Relaxed structures from a DFT study of interstitial P in ZnTe (F-43m)

They can include metastable forms and reference structures, such as a clean host or a free molecule. Learned potentials proposed many of the starting structures, and made any amorphous part.

A periodic cell (PTe27Zn27, charge -2, net moment 1 μB), relaxed in DD-RSH-CAM:
55
Lattice="9.1221 0 -9.1221 0 9.1221 -9.1221 9.1221 9.1221 0" pbc="T T T"
Te 13.76 13.697 -16.921
Te 10.669 10.663 -16.697
Te 16.741 16.751 -16.729
Zn 15.038 12.209 -15.051
Zn 12.355 15.138 -15.019
Te 10.611 7.589 -13.661
Te 13.692 10.319 -13.673
Te 7.645 10.649 -13.659
P 13.648 13.697 -13.715
Te 16.896 13.675 -13.744
Te 13.678 17.092 -13.691
Te 10.454 13.696 -13.606
Zn 14.971 15.105 -12.385
Zn 12.319 12.21 -12.32
Zn 12.155 6.082 -12.151
Zn 6.085 12.158 -12.159
Zn 9.095 9.095 -12.081
Te 7.503 7.487 -10.743
Te 16.715 10.649 -10.655
Te 10.683 10.65 -10.689
Te 10.627 4.563 -10.624
Te 13.663 7.59 -10.611
Te 4.586 10.647 -10.6
Te 7.62 13.643 -10.624
Te 10.637 16.751 -10.629
Te 13.623 13.674 -10.458
Zn 9.136 0.052 -9.11
Zn 6.084 3.048 -9.1
Zn 2.994 6.095 -9.068
Zn 9.112 6.168 -9.134
Zn 6.166 9.096 -9.149
Zn 12.088 9.103 -9.101
Zn 9.125 12.072 -9.119
Te 7.623 4.563 -7.617
Te 4.584 7.591 -7.635
Te 13.66 10.647 -7.641
Te 7.557 10.651 -7.56
Te 10.626 13.647 -7.618
Te 10.713 7.505 -7.53
Zn 9.144 9.104 -6.155
Zn 6.129 0.129 -6.124
Zn 3.043 3.04 -6.083
Zn 9.111 3.059 -6.067
Zn 0.051 6.091 -6.125
Zn 6.094 6.082 -6.092
Zn 3.01 9.021 -6.112
Te 4.565 4.559 -4.56
Te 7.634 7.589 -4.582
Te 10.606 10.65 -4.587
Zn 2.999 0.129 -2.997
Zn 0.022 3.052 -3.045
Zn 9.063 6.106 -2.978
Zn 6.126 9.016 -2.998
Zn 6.147 6.108 -0.061
Zn 3.053 3.058 -0.015

A periodic cell (PTe27Zn27, net moment 1 μB), relaxed in HSE06:
55
Lattice="9.1221 0 -9.1221 0 9.1221 -9.1221 9.1221 9.1221 0" pbc="T T T"
Te 13.747 13.661 -16.817
Te 10.662 10.627 -16.742
Te 15.749 16.48 -15.779
Zn 12.242 15.178 -15.241
Te 10.654 7.541 -13.784
Te 16.835 13.663 -13.758
Te 13.745 10.608 -13.749
Te 10.714 13.638 -13.736
Te 7.664 10.692 -13.649
Te 13.52 16.734 -13.509
Zn 9.149 9.044 -12.225
Zn 12.215 12.104 -12.215
Zn 9.2 15.162 -12.218
Zn 15.262 15.174 -12.249
Te 10.677 4.548 -10.677
Te 7.621 7.564 -10.686
Te 13.781 7.551 -10.652
Te 10.704 10.542 -10.719
Te 16.738 10.636 -10.669
Te 7.7 13.565 -10.741
Te 13.742 13.642 -10.729
Te 4.579 10.636 -10.636
Te 10.661 16.663 -10.643
Zn 6.129 3.068 -9.161
Zn 9.166 6.077 -9.16
Zn 6.114 9.099 -9.152
Zn 12.215 9.051 -9.154
Zn 9.198 12.068 -9.184
Zn 12.236 15.149 -9.191
Zn 6.317 15.18 -9.223
Zn 9.115 0.051 -9.132
Zn 3.054 12.162 -9.131
P 8.374 16.268 -8.344
Te 13.632 10.715 -7.69
Te 10.77 13.545 -7.695
Te 7.635 4.56 -7.633
Te 4.589 7.563 -7.648
Te 10.688 7.566 -7.618
Te 7.648 10.602 -7.641
Zn 9.25 15.157 -6.331
Zn 3.058 3.027 -6.055
Zn 9.155 3.055 -6.124
Zn 6.115 6.082 -6.106
Zn 3.075 9.101 -6.123
Zn 9.162 9.1 -6.104
Zn 6.14 12.171 -6.13
Zn 5.737 0.436 -5.782
Te 4.592 4.55 -4.583
Te 7.652 7.565 -4.582
Te 10.647 10.63 -4.569
Zn 3.073 6.087 -3.068
Zn 6.124 9.105 -3.076
Zn 9.135 12.161 -3.06
Zn 6.069 3.034 -3.044
Zn 2.94 0.053 -2.926

A periodic cell (PTe27Zn27, net moment 1 μB), relaxed in DD-RSH-CAM:
55
Lattice="9.1221 0 -9.1221 0 9.1221 -9.1221 9.1221 9.1221 0" pbc="T T T"
Te 13.751 13.663 -16.818
Te 10.664 10.632 -16.738
Te 15.752 16.484 -15.778
Zn 12.252 15.181 -15.242
Te 10.653 7.536 -13.787
Te 13.744 10.61 -13.751
Te 16.839 13.661 -13.761
Te 7.669 10.69 -13.651
Te 10.721 13.642 -13.737
Te 13.518 16.738 -13.505
Zn 15.266 15.175 -12.261
Zn 9.149 9.036 -12.227
Zn 12.213 12.101 -12.213
Zn 9.204 15.161 -12.218
Te 10.677 4.548 -10.677
Te 13.782 7.548 -10.653
Te 7.618 7.563 -10.685
Te 10.705 10.534 -10.722
Te 16.731 10.642 -10.674
Te 7.705 13.564 -10.741
Te 13.743 13.647 -10.738
Te 4.58 10.637 -10.635
Te 10.652 16.665 -10.632
Zn 6.127 3.074 -9.163
Zn 9.165 6.078 -9.159
Zn 12.214 9.045 -9.155
Zn 6.114 9.097 -9.152
Zn 9.201 12.062 -9.185
Zn 12.237 15.147 -9.193
Zn 6.311 15.174 -9.222
Zn 9.108 0.068 -9.13
Zn 3.053 12.162 -9.13
P 8.374 16.267 -8.344
Te 13.632 10.716 -7.7
Te 10.774 13.54 -7.698
Te 7.635 4.562 -7.632
Te 4.587 7.563 -7.648
Te 10.688 7.566 -7.615
Te 7.649 10.6 -7.641
Zn 9.246 15.147 -6.329
Zn 3.062 3.024 -6.053
Zn 9.156 3.058 -6.122
Zn 6.115 6.084 -6.106
Zn 3.074 9.098 -6.122
Zn 9.161 9.098 -6.104
Zn 6.141 12.17 -6.131
Zn 5.719 0.446 -5.77
Te 4.595 4.55 -4.584
Te 7.653 7.565 -4.579
Te 10.649 10.628 -4.569
Zn 3.073 6.087 -3.068
Zn 6.121 9.104 -3.078
Zn 9.137 12.159 -3.059
Zn 6.07 3.032 -3.045
Zn 2.933 0.055 -2.916
